Relaxed structures: TiTa2Mo6

In TiTa2Mo6, every Mo atom was replaced by Nb or W. Each began in the structure of TiTa2Mo6, and the atoms and the lattice relaxed within its symmetry.

TiTa2Mo6 (P-31m), relaxed in PBEsol (VASP):
{"group": "P-31m", "cell": {"a": 7.687, "c": 2.779}, "sites": [["Mo", "6k", 0, 0.3312, 0.3433], ["Ta", "2c", "1/3", "2/3", 0], ["Ti", "1a", 0, 0, 0]]}

TiTa2Nb6 (P-31m), relaxed in PBEsol (VASP):
{"group": "P-31m", "cell": {"a": 8.003, "c": 2.816}, "sites": [["Nb", "6k", 0, 0.3316, 0.355], ["Ta", "2c", "1/3", "2/3", 0], ["Ti", "1a", 0, 0, 0]]}

TiTa2W6 (P-31m), relaxed in PBEsol (VASP):
{"group": "P-31m", "cell": {"a": 7.756, "c": 2.768}, "sites": [["Ta", "2c", "1/3", "2/3", 0], ["Ti", "1a", 0, 0, 0], ["W", "6k", 0, 0.3311, 0.3424]]}

TiTa2Nb6 (P-31m), held on the lattice of TiTa2Mo6, relaxed in r2SCAN (VASP):
{"group": "P-31m", "cell": {"a": 7.735, "c": 2.81}, "sites": [["Nb", "6k", 0, 0.331, 0.3561], ["Ta", "2c", "1/3", "2/3", 0], ["Ti", "1a", 0, 0, 0]]}

TiTa2Nb6 (P-31m), held on the lattice of TiTa2Mo6, relaxed in PBEsol (VASP):
{"group": "P-31m", "cell": {"a": 7.687, "c": 2.779}, "sites": [["Nb", "6k", 0, 0.3307, 0.3523], ["Ta", "2c", "1/3", "2/3", 0], ["Ti", "1a", 0, 0, 0]]}
